Relaxed structures: Cd3ZnSTe3

One point defect at a time was put into Cd3ZnSTe3: Zn-on-S antisite; Te-on-S antisite; Zn vacancy. The perfect cell has 32 atoms. Its lattice was held, and the atoms relaxed.

Cd3ZnSTe3 (Amm2), relaxed in r2SCAN:
{"group": "Amm2", "cell": {"a": 4.409, "b": 8.949, "c": 12.541}, "sites": [["Cd", "2a", 0, 0, 0.4986], ["Cd", "4e", 0.5, 0.2281, 0.2417], ["S", "2b", 0.5, 0, 0.1132], ["Te", "2b", 0.5, 0, 0.6307], ["Te", "4d", 0, 0.238, 0.881], ["Zn", "2a", 0, 0, 0.0122]]}

Cd3ZnSTe3 (Amm2), relaxed in r2SCAN+rVV10:
{"group": "Amm2", "cell": {"a": 4.378, "b": 8.905, "c": 12.465}, "sites": [["Cd", "2a", 0, 0, 0.4984], ["Cd", "4e", 0.5, 0.2273, 0.2415], ["S", "2b", 0.5, 0, 0.1125], ["Te", "2b", 0.5, 0, 0.6313], ["Te", "4d", 0, 0.2376, 0.8811], ["Zn", "2a", 0, 0, 0.0126]]}

A neutral Zn-on-S antisite in Cd3ZnSTe3 (Amm2), 32-atom cell, relaxed in r2SCAN:
{"group": "Imm2", "cell": {"a": 8.949, "b": 17.637, "c": 12.541}, "sites": [["Cd", "4c", 0.2164, 0, 0.2366], ["Cd", "4c", 0.2284, 0, 0.7562], ["Cd", "4d", 0, 0.1312, 0.5212], ["Cd", "4d", 0, 0.3765, 0.5025], ["Cd", "8e", 0.2312, 0.2447, 0.7625], ["S", "2a", 0, 0, 0.8859], ["S", "4d", 0, 0.2392, 0.8847], ["Te", "2a", 0, 0, 0.392], ["Te", "2b", 0, 0.5, 0.3704], ["Te", "4d", 0, 0.2481, 0.3755], ["Te", "8e", 0.2268, 0.3747, 0.1203], ["Te", "8e", 0.2355, 0.1305, 0.1182], ["Zn", "2b", 0, 0.5, 0.9101], ["Zn", "4d", 0, 0.1215, 0.9828], ["Zn", "4d", 0, 0.3658, 0.9594]]}

A neutral Zn-on-S antisite in Cd3ZnSTe3 (Amm2), 32-atom cell, relaxed in PBEsol:
{"group": "Imm2", "cell": {"a": 8.862, "b": 17.47, "c": 12.419}, "sites": [["Cd", "4c", 0.2255, 0, 0.2425], ["Cd", "4c", 0.2295, 0, 0.7554], ["Cd", "4d", 0, 0.1311, 0.5214], ["Cd", "4d", 0, 0.3765, 0.5037], ["Cd", "8e", 0.2315, 0.2447, 0.7617], ["S", "2a", 0, 0, 0.8838], ["S", "4d", 0, 0.2385, 0.8838], ["Te", "2a", 0, 0, 0.3931], ["Te", "2b", 0, 0.5, 0.3707], ["Te", "4d", 0, 0.2484, 0.3756], ["Te", "8e", 0.2243, 0.3748, 0.1187], ["Te", "8e", 0.2354, 0.1299, 0.1195], ["Zn", "2b", 0, 0.5, 0.9043], ["Zn", "4d", 0, 0.1204, 0.9829], ["Zn", "4d", 0, 0.3648, 0.959]]}

A neutral Zn-on-S antisite in Cd3ZnSTe3 (Amm2), 32-atom cell, relaxed in r2SCAN+rVV10:
{"group": "Imm2", "cell": {"a": 8.905, "b": 17.514, "c": 12.465}, "sites": [["Cd", "4c", 0.2253, 0, 0.2431], ["Cd", "4c", 0.2291, 0, 0.7554], ["Cd", "4d", 0, 0.1312, 0.5228], ["Cd", "4d", 0, 0.3764, 0.5036], ["Cd", "8e", 0.2317, 0.2445, 0.7617], ["S", "2a", 0, 0, 0.8849], ["S", "4d", 0, 0.2379, 0.8839], ["Te", "2a", 0, 0, 0.3932], ["Te", "2b", 0, 0.5, 0.3704], ["Te", "4d", 0, 0.248, 0.3756], ["Te", "8e", 0.2238, 0.3749, 0.1183], ["Te", "8e", 0.2353, 0.1296, 0.1194], ["Zn", "2b", 0, 0.5, 0.9052], ["Zn", "4d", 0, 0.1204, 0.9837], ["Zn", "4d", 0, 0.365, 0.9562]]}

A neutral Te-on-S antisite in Cd3ZnSTe3 (Amm2), 32-atom cell, relaxed in r2SCAN:
{"group": "Imm2", "cell": {"a": 8.949, "b": 17.637, "c": 12.541}, "sites": [["Cd", "4c", 0.2294, 0, 0.7585], ["Cd", "4c", 0.244, 0.5, 0.7464], ["Cd", "4d", 0, 0.1253, 0.5028], ["Cd", "4d", 0, 0.3749, 0.5008], ["Cd", "8e", 0.2279, 0.2522, 0.7602], ["S", "2a", 0, 0, 0.8853], ["S", "4d", 0, 0.2483, 0.8876], ["Te", "2a", 0, 0, 0.3715], ["Te", "2b", 0, 0.5, 0.3697], ["Te", "2b", 0, 0.5, 0.8883], ["Te", "4d", 0, 0.2491, 0.3698], ["Te", "8e", 0.2351, 0.127, 0.1142], ["Te", "8e", 0.2408, 0.3729, 0.1236], ["Zn", "4d", 0, 0.1244, 0.9832], ["Zn", "4d", 0, 0.3628, 0.9974]]}

A neutral Te-on-S antisite in Cd3ZnSTe3 (Amm2), 32-atom cell, relaxed in PBEsol:
{"group": "Imm2", "cell": {"a": 8.862, "b": 17.47, "c": 12.419}, "sites": [["Cd", "4c", 0.2295, 0, 0.7584], ["Cd", "4c", 0.244, 0.5, 0.7465], ["Cd", "4d", 0, 0.1254, 0.5031], ["Cd", "4d", 0, 0.3749, 0.5016], ["Cd", "8e", 0.2278, 0.2521, 0.7603], ["S", "2a", 0, 0, 0.8849], ["S", "4d", 0, 0.2481, 0.8872], ["Te", "2a", 0, 0, 0.3717], ["Te", "2b", 0, 0.5, 0.37], ["Te", "2b", 0, 0.5, 0.8885], ["Te", "4d", 0, 0.2493, 0.3699], ["Te", "8e", 0.2346, 0.1271, 0.1146], ["Te", "8e", 0.2404, 0.373, 0.1237], ["Zn", "4d", 0, 0.1242, 0.9822], ["Zn", "4d", 0, 0.3627, 0.9966]]}

A neutral Te-on-S antisite in Cd3ZnSTe3 (Amm2), 32-atom cell, relaxed in r2SCAN+rVV10:
{"group": "Imm2", "cell": {"a": 8.905, "b": 17.514, "c": 12.465}, "sites": [["Cd", "4c", 0.2287, 0, 0.7586], ["Cd", "4c", 0.2432, 0.5, 0.7465], ["Cd", "4d", 0, 0.1253, 0.5029], ["Cd", "4d", 0, 0.3749, 0.501], ["Cd", "8e", 0.2269, 0.2525, 0.7606], ["S", "2a", 0, 0, 0.8857], ["S", "4d", 0, 0.2482, 0.8882], ["Te", "2a", 0, 0, 0.3709], ["Te", "2b", 0, 0.5, 0.3691], ["Te", "2b", 0, 0.5, 0.8891], ["Te", "4d", 0, 0.2491, 0.369], ["Te", "8e", 0.2347, 0.1271, 0.1139], ["Te", "8e", 0.2408, 0.3728, 0.1237], ["Zn", "4d", 0, 0.1242, 0.9825], ["Zn", "4d", 0, 0.3628, 0.9977]]}

A neutral Zn vacancy in Cd3ZnSTe3 (Amm2), 32-atom cell, relaxed in r2SCAN:
{"group": "Imm2", "cell": {"a": 8.949, "b": 17.637, "c": 12.541}, "sites": [["Cd", "2a", 0, 0, 0.5061], ["Cd", "2b", 0, 0.5, 0.5185], ["Cd", "4d", 0, 0.2521, 0.5077], ["Cd", "8e", 0.2255, 0.1312, 0.7592], ["Cd", "8e", 0.226, 0.3811, 0.7574], ["S", "4d", 0, 0.1487, 0.8744], ["S", "4d", 0, 0.3816, 0.8878], ["Te", "4c", 0.2235, 0, 0.1164], ["Te", "4c", 0.238, 0.5, 0.1261], ["Te", "4d", 0, 0.1263, 0.3727], ["Te", "4d", 0, 0.3778, 0.3725], ["Te", "8e", 0.2307, 0.2468, 0.117], ["Zn", "2b", 0, 0.5, 0.9913], ["Zn", "4d", 0, 0.2583, 0.9741]]}

A neutral Zn vacancy in Cd3ZnSTe3 (Amm2), 32-atom cell, relaxed in PBEsol:
{"group": "Imm2", "cell": {"a": 8.862, "b": 17.47, "c": 12.419}, "sites": [["Cd", "2a", 0, 0, 0.5061], ["Cd", "2b", 0, 0.5, 0.5225], ["Cd", "4d", 0, 0.2522, 0.5076], ["Cd", "8e", 0.2252, 0.1313, 0.7597], ["Cd", "8e", 0.2262, 0.3819, 0.7563], ["S", "4d", 0, 0.1465, 0.8768], ["S", "4d", 0, 0.3817, 0.8864], ["Te", "4c", 0.2188, 0, 0.1141], ["Te", "4c", 0.2377, 0.5, 0.1266], ["Te", "4d", 0, 0.1264, 0.3722], ["Te", "4d", 0, 0.3787, 0.3732], ["Te", "8e", 0.2302, 0.2468, 0.1175], ["Zn", "2b", 0, 0.5, 0.9908], ["Zn", "4d", 0, 0.2585, 0.9733]]}

A neutral Zn vacancy in Cd3ZnSTe3 (Amm2), 32-atom cell, relaxed in r2SCAN+rVV10:
{"group": "Imm2", "cell": {"a": 8.905, "b": 17.514, "c": 12.465}, "sites": [["Cd", "2a", 0, 0, 0.5222], ["Cd", "2b", 0, 0.5, 0.5058], ["Cd", "4d", 0, 0.2484, 0.5078], ["Cd", "8e", 0.2244, 0.3694, 0.7609], ["Cd", "8e", 0.2257, 0.118, 0.7555], ["S", "4d", 0, 0.1182, 0.8866], ["S", "4d", 0, 0.3536, 0.8784], ["Te", "4c", 0.2188, 0.5, 0.1124], ["Te", "4c", 0.2377, 0, 0.126], ["Te", "4d", 0, 0.1217, 0.3732], ["Te", "4d", 0, 0.3738, 0.3712], ["Te", "8e", 0.2305, 0.2525, 0.1176], ["Zn", "2a", 0, 0, 0.9907], ["Zn", "4d", 0, 0.2414, 0.9741]]}
